Crystal record: MgIrZn (I4mm)

MgIrZn was derived from MgRhZn (I4mm) by replacing Rh by Ir.

We optimised the atoms and lattice with plane-wave r2SCAN in our DFT code, keeping the symmetry. For comparison we relaxed it with PBEsol (our DFT code).

Computing times, on virtual CPUs of a shared AMD EPYC server
Method | k-points | One run
r2SCAN (our DFT code) | 11×11×11 | 34 s on 1 CPU
PBEsol (our DFT code) | 11×11×11 | 18 s on 1 CPU
SCAN+rVV10 (VASP) | 11×11×11 | not given
rSCAN (GPAW) | 11×11×11 | not given
HSE06 (our DFT code) | 9×9×9 | 57 s on 2 CPUs
HISS (our DFT code) | 9×9×9 | 54 s on 2 CPUs
One run is the wall time to compute the 3-atom cell from scratch, at fixed geometry with those k-points, plus any analysis of its bands, orbitals and charges, which differs between methods.

The plasma energy is the unscreened one, from the bands' slopes on the Fermi surface, which was sampled on a fine grid of its own, and not on the k-mesh. It is not the plasmon's energy, which is shifted by transitions between bands. Among metals that have been measured, Drude fits to optical data mostly come within 10% of such values for simple and noble metals. They are up to about 40% lower for transition metals and their compounds, and lower still for strongly correlated ones. The mean over directions is a root mean square. Spin-orbit coupling can matter with Ir: in tests on metals with 5d elements, it lowered the plasma energy by 5% typically and 17% at most. The resistivity is only the part that phonons cause in a perfect, ordered crystal, by the Boltzmann equation with harmonic phonons and no thermal expansion. In tests, half of 74 compounds measured 1.1 to 2 times r2SCAN's value, or 1.2 to 2.1 times PBEsol's, in part from their defects. A quarter measured more, carbides often several times as much, and a few about a third less than was computed. Spin-orbit coupling is left out, and can matter with Ir: in tests with Ta, W, Re, Ir and Pt, leaving it out put the resistivity 4 to 36% low. The mean over directions is the inverse of the mean conductivity, and is near a polycrystal's value.

The crystal is tetragonal (I4mm). Its primitive cell in fractional coordinates:
a, b, c = 3.155, 3.155, 4.991 Å; α, β, γ = 108.43°, 71.57°, 90°
Mg 0.0025 0.9975 0.995
Zn 0.6885 0.3115 0.623
Ir 0.3337 0.6663 0.3325

At 0 K, r2SCAN finds no imaginary vibration in a supercell of 192 atoms.

Property | r2SCAN | PBEsol
Formation energy (eV/atom) | −0.324 | −0.248
Volume per atom (Å³) | 14.81 | 14.70
Resistivity from phonons at 300 K (mean over directions), in μΩ cm | 11.2 | 11.7
Drude plasma energy (mean over directions), in eV | 5.30 | 5.16

It has no band gap in r2SCAN. It has none in HSE06 or HISS either.